Sc2InGaSe6 (R3)

Sc2InGaSe6 was derived from Sc2InGaO6 (R3; itself made from In2O3 by substitution) by rearranging the Sc and Ga atoms into a pattern of space group R3, then replacing O by Se.

How was it computed?
We optimised the atoms and lattice with plane-wave PBE in Quantum ESPRESSO, keeping the symmetry. We then ran mBJ (VASP) on the result. For comparison we relaxed it with the machine-learned potential MACE-MPA-0.

Computing times, on virtual CPUs of a shared server
Method | k-points | One run
PBE (Quantum ESPRESSO) | 5×5×5 | 2.8 min on 8 CPUs
mBJ (VASP) | 5×5×5 | not given
MACE-MPA-0 | n/a | under 1 s on 1 CPU
One run is the wall time to compute the 10-atom cell from scratch, at fixed geometry with those k-points, plus any analysis of its bands, orbitals and charges, which differs between methods.

Where are the atoms?
Trigonal, R3 (No. 146, hexagonal axes), with a = 6.816 Å, c = 18.363 Å
Se 9b (0.2934, 0.3160, 0.2499), 9b (0.3604, 0.0319, 0.0802)
Sc 3a (0, 0, 0.1503), 3a (0, 0, 0.3481)
Ga 3a (0, 0, 0.6560)
In 3a (0, 0, 0.8552)

Sc has 6 Se at 2.68 to 2.77 Å; In has 6 Se at 2.73 to 2.87 Å; Ga has 6 Se at 2.63 to 2.66 Å.

What does the calculation predict?
Property | Method and value
Band gap (eV) | PBE gives 0.31, mBJ gives 1.02
Formation energy (eV/atom) | PBE gives −1.005, MACE-MPA-0 gives −1.013
Volume per atom (Å³) | PBE gives 24.62, MACE-MPA-0 gives 24.41
Bulk modulus (GPa) | MACE-MPA-0 gives 57

In PBE the gap is indirect; the valence edge is mainly Se p.

What is known of its stability?
At 0 K, MACE-MPA-0 finds no imaginary vibration in a supercell of 80 atoms.